Computed properties of Pt2CuAl (Pmmm)

This crystal was modelled from Pt2CuAl (P4/mmm) by relaxing it anew from a structure of space group Pmmm.

Structure relaxed by r2SCAN in our DFT code. Also run on that structure: RPA@r2SCAN (VASP). Relaxed separately: the hybrid HSE06 (our DFT code) and PBEsol (our DFT code).

Computing times, on virtual CPUs of a shared Intel Xeon server
Method | k-points | One run
r2SCAN (our DFT code) | 13×11×7 | 72 s on 1 CPU
r2SCAN (VASP) | 13×11×7 | not given
PBEsol (our DFT code) | 13×11×7 | 36 s on 1 CPU
r2SCAN+D3(BJ)-ATM (our DFT code) | 13×11×7 | 60 s on 1 CPU
TM (VASP) | 13×11×7 | not given
HSE06 (our DFT code) | 11×9×6 | 76 s on 4 CPUs
RPA@r2SCAN (VASP) | n/a | not given
One run is the wall time to compute the 4-atom cell from scratch, at fixed geometry with those k-points, plus any analysis of its bands, orbitals and charges, which differs between methods. The RPA's time for a cell covers about twenty starts of its program, on the primitive cell and several k-meshes, which count as one run.

The RPA's numerical error is about 5 meV per atom in a crystal with a clear gap and 15 in one without, or at times three times that, so it doesn't resolve smaller differences. HSE06 tends to make a metal's bands too wide and its moments too large, so a GGA is often nearer to measurement. The density of states is a broadened average over interpolated bands, and can be 20% or more from the value at the Fermi level itself.

data_Pt2CuAl
_symmetry_space_group_name_H-M 'Pmmm'
_symmetry_Int_Tables_number 47
_cell_length_a 2.842
_cell_length_b 3.422
_cell_length_c 5.654
_cell_angle_alpha 90
_cell_angle_beta 90
_cell_angle_gamma 90
loop_
_atom_site_label
_atom_site_fract_x
_atom_site_fract_y
_atom_site_fract_z
Al1 0.5 0.5 0.5
Cu1 0.5 0.5 0
Pt1 0 0 0.2514

At 0 K, PBEsol finds no imaginary vibration at the zone centre. In r2SCAN another structure, of space group P4/mmm, lies 11 meV/atom lower. In RPA@r2SCAN (VASP), at the r2SCAN geometry, another structure, of space group P4/mmm, lies 4 meV/atom lower.

Property | r2SCAN | HSE06 | PBEsol | RPA@r2SCAN
Formation energy (eV/atom) | −0.737 | −0.841 | −0.690 | −0.723
Volume per atom (Å³) | 13.75 | 13.77 | 13.61 | n/a
Bulk modulus (GPa) | n/a | 207 | 220 | n/a
Density of states at E_F (states/eV per atom) | 0.22 | 0.17 | 0.24 | n/a
Shear modulus (GPa) | n/a | 80 | 84 | n/a
Debye temperature from elasticity (K) | n/a | 327 | 335 | n/a
Highest phonon at Γ (cm⁻¹) | n/a | 300 | 298 | n/a

It has no band gap in r2SCAN. It has none in HSE06 either. The machine-learned potential SevenNet-0 disagrees on the shear modulus, giving 34 GPa. The force field EAM has no result, as it relaxes the crystal to another structure.